Relaxed structures: KFeSe2

Films of KFeSe2 with (001) faces were cut to different thicknesses. Each has the bulk's composition, and bare surfaces. Indices refer to the conventional cell of the ordered crystal (C2/c). The in-plane lattice was held at the bulk's, and all atoms relaxed.

KFeSe2 (C2/c), spin-polarized, not the ground state, relaxed in PBE (VASP):
{"group": "C2/c", "cell": {"a": 7.337, "b": 11.69, "c": 5.6, "beta": 112.48}, "sites": [["Fe", "4e", 0, 0.0022, 0.75], ["K", "4e", 0, 0.3624, 0.25], ["Se", "8f", 0.196, 0.113, 0.1004]]}

The (001) surface of KFeSe2 (C2/c), 5.2 Å film, spin-polarized, not the ground state, relaxed in PBE (VASP):
8
Lattice="6.901 -0.0013 0 -2.999 6.2153 0 0 0 17.1358" pbc="T T F"
Se 1.943 5.744 6.617
K 3.968 2.88 7.159
Se 0.536 2.478 7.532
Fe 6.604 0.372 7.788
Fe 1.435 1.439 9.348
Se -2.397 5.549 9.604
K 1.072 5.146 9.977
Se 3.097 2.282 10.519

The (001) surface of KFeSe2 (C2/c), 7.8 Å film, spin-polarized, not the ground state, relaxed in PBE (VASP):
12
Lattice="6.901 -0.0013 0 -2.999 6.2153 0 0 0 19.7234" pbc="T T F"
Se 2.148 5.731 6.454
K 3.671 2.665 7.014
Fe 6.721 0.326 7.756
Se 0.262 2.516 7.946
Se -2.027 5.284 9.244
Fe 0.904 1.327 9.862
K 1.328 5.393 9.862
Se 2.968 2.248 10.48
Se -0.446 1.389 11.777
Fe 1.334 2.738 11.968
K -2.098 4.469 12.71
Se 1.38 4.508 13.27

The (001) surface of KFeSe2 (C2/c), 10.4 Å film, spin-polarized, not the ground state, relaxed in PBE (VASP):
16
Lattice="6.901 -0.0013 0 -2.999 6.2153 0 0 0 22.3109" pbc="T T F"
Se 2.203 5.747 6.405
K 3.89 2.71 6.938
Fe -0.101 0.324 7.704
Se 0.533 2.488 7.874
Se -1.984 5.258 9.214
Fe 0.985 1.302 9.836
K 1.378 5.235 9.756
Se 2.909 2.105 10.803
Se -0.633 1.519 11.508
Fe 1.29 2.322 12.475
K -2.102 4.604 12.555
Se 1.26 4.582 13.097
Se 1.743 1.136 14.437
Fe 2.377 3.3 14.607
K 5.286 0.913 15.373
Se 3.974 4.091 15.905
